Crystal record: Nd3Fe5HfO14 (P321)

The starting structure is that of La3Ga5ZrO14 (P321), with La replaced by Nd, Ga replaced by Fe, and Zr replaced by Hf.

VASP relaxed the atoms and the lattice in PBE+U, with PBE PAW potentials (O, Fe_pv, Nd_3, Hf_pv), a 520 eV cutoff, Gaussian smearing of 0.05 eV, U = 5.3 eV on Fe d and 3×3×4 k-points along the computed cell's own vectors. r2SCAN was run once at that geometry, with no U, from the same starting spins. The spins are collinear and spin–orbit coupling is left out, so no moment has an orbital part. An atom's moment is the part within a sphere round it, so the atoms' moments needn't add up to the cell's. In a test, such moments on V to Ni lay typically 0.2 to 0.4 μB from measured ordered moments. In a test, a search of spin orders like the one below ended with antiparallel spins for three in four known antiferromagnets, and with parallel ones for seven in eight ferromagnets.

Computing times, on virtual CPUs of a shared server
Method | k-points | Work | Runs | Total CPU time
PBE+U (VASP) | 3×3×4 | 1 cell of 23 atoms, relaxed | 6 | 2.2 h
r2SCAN (VASP) | 3×3×4 | 1 cell of 23 atoms, fixed geometry | 1 | 52 min
A total includes any relaxation, mostly from another method's geometry, and further runs for band edges, spin states, other properties or references, whose cells and meshes can differ.

The 4f electrons of Nd are frozen in the core, as in Nd³⁺, so no computed moment includes theirs. By Hund's rules the free ion has 3.27 μB, from spin and orbit together, and a crystal's field can lower that. The PBE+U formation energy is against the pure elements, each relaxed by the same method but with no U on Fe. It includes the fitted corrections of Wang et al. (2021) that the Materials Project uses: −0.687 eV for each O and −2.256 eV for each Fe. In a test on known compounds, such values lay typically 0.05 eV per atom from measured enthalpies, and over 0.18 in one case of ten. It doesn't show whether the crystal is stable against other compounds.

The crystal is trigonal (P321). Its 23-atom cell in JSON:
{"lattice_angstrom": [[8.2449, 0.0, 0.0], [-4.1224, 7.1403, 0.0], [0.0, 0.0, 5.2807]], "species": ["O", "O", "O", "O", "O", "O", "O", "O", "O", "O", "O", "O", "O", "O", "Fe", "Fe", "Fe", "Fe", "Fe", "Nd", "Nd", "Nd", "Hf"], "fractional": [[0.1581, 0.2248, 0.2422], [0.7752, 0.9333, 0.2422], [0.2248, 0.1581, 0.7578], [0.0667, 0.8419, 0.2422], [0.9333, 0.7752, 0.7578], [0.8419, 0.0667, 0.7578], [0.3333, 0.6667, 0.1776], [0.6667, 0.3333, 0.8224], [0.4592, 0.1361, 0.2994], [0.8639, 0.3231, 0.2994], [0.1361, 0.4592, 0.7006], [0.6769, 0.5408, 0.2994], [0.3231, 0.8639, 0.7006], [0.5408, 0.6769, 0.7006], [0.3333, 0.6667, 0.5317], [0.6667, 0.3333, 0.4683], [0.2374, 0.0, 0.5], [0.0, 0.2374, 0.5], [0.7626, 0.7626, 0.5], [0.5719, 0.0, 0.0], [0.0, 0.5719, 0.0], [0.4281, 0.4281, 0.0], [0.0, 0.0, 0.0]]}

Spin moments in μB, without the 4f electrons of Nd, in the same order of atoms:
PBE+U: 0.12 0.12 0.12 0.12 0.12 0.12 −0.15 −0.15 −0.01 −0.01 −0.01 −0.01 −0.01 −0.01 −4.15 −4.15 4.23 4.23 4.23 0.02 0.02 0.02 0.04
r2SCAN: 0.16 0.16 0.16 0.16 0.16 0.16 −0.20 −0.20 −0.01 −0.01 −0.01 −0.01 −0.01 −0.01 −3.89 −3.89 4.02 4.02 4.02 0.02 0.02 0.02 0.04

Net spin moment of the 23-atom cell, without the 4f electrons of Nd: PBE+U gives 5.00 μB, r2SCAN gives 5.00 μB
Formation energy: PBE+U gives −2.678 eV/atom
Volume: PBE+U gives 13.52 Å³ per atom

In PBE+U the state given has antiparallel spins that don't cancel, and a gap at the computed k-points. Its spins started with sizes of 5 μB on Fe. The crystal was first relaxed from a start with parallel spins, and two other patterns of signs were then tried at that geometry. The lower lay 100 meV per atom of Fe below the first state, so it was relaxed in its turn and is the one given. The first had parallel spins, with a net moment of 25.00 μB for this cell. An order that wasn't tried may lie lower. The relaxation kept the symmetry of the atoms and their starting spins. Any distortions of under 0.02 Å were then averaged out.